Relaxed structures: Pd2Si

In Pd2Si, one Si atom in 9 (site 2 of 2) was replaced by Al or Ge. All runs used one cell of 27 atoms, in which the atoms and the lattice relaxed.

Pd2Si (P31m), relaxed in PBE (Quantum ESPRESSO):
{"group": "P31m", "cell": {"a": 6.519, "c": 3.536}, "sites": [["Pd", "3c", 0, 0.2646, 0.0002], ["Pd", "3c", 0, 0.6059, 0.5003], ["Si", "1a", 0, 0, 0.5003], ["Si", "2b", "1/3", "2/3", 0.999]]}

Al substituting for Si (site 2 of 2) in Pd2Si (P31m), 1 in 9, relaxed in PBE (Quantum ESPRESSO):
{"group": "R3m", "cell": {"a": 11.298, "c": 10.66}, "sites": [["Al", "3a", 0, 0, 0.1661], ["Pd", "9b", 0.0687, 0.5343, 0.4996], ["Pd", "9b", 0.0693, 0.5347, 0.8349], ["Pd", "9b", 0.0718, 0.5359, 0.1657], ["Pd", "9b", 0.1754, 0.0877, 0.6678], ["Pd", "9b", 0.1786, 0.0893, 0.3362], ["Pd", "9b", 0.179, 0.0895, 0.9961], ["Si", "3a", 0, 0, 0.4988], ["Si", "3a", 0, 0, 0.835], ["Si", "18c", 0.0005, 0.3333, 0.3332]]}

Ge substituting for Si (site 2 of 2) in Pd2Si (P31m), 1 in 9, relaxed in PBE (Quantum ESPRESSO):
{"group": "R3m", "cell": {"a": 11.319, "c": 10.649}, "sites": [["Ge", "3a", 0, 0, 0.1669], ["Pd", "9b", 0.0691, 0.5345, 0.8351], ["Pd", "9b", 0.0693, 0.5346, 0.4991], ["Pd", "9b", 0.0713, 0.5356, 0.1663], ["Pd", "9b", 0.1758, 0.0879, 0.6673], ["Pd", "9b", 0.1789, 0.0895, 0.996], ["Pd", "9b", 0.1796, 0.0898, 0.3369], ["Si", "3a", 0, 0, 0.5001], ["Si", "3a", 0, 0, 0.8331], ["Si", "18c", 0.0007, 0.3338, 0.333]]}
